Relaxed structures: MnFePdNi

In MnFePdNi, every Pd atom was replaced by Co or Pt. Each began in the structure of MnFePdNi, and the atoms and the lattice relaxed within its symmetry.

MnFeCoNi (P3m1), held on the lattice of MnFePdNi, spin-polarized, relaxed in PBEsol (VASP) (doubtful):
{"group": "P3m1", "cell": {"a": 2.55, "c": 8.071}, "sites": [["Co", "1a", 0, 0, 0.496], ["Fe", "1c", "2/3", "1/3", 0.2439], ["Mn", "1a", 0, 0, 0.0078], ["Ni", "1c", "2/3", "1/3", 0.7523]]}
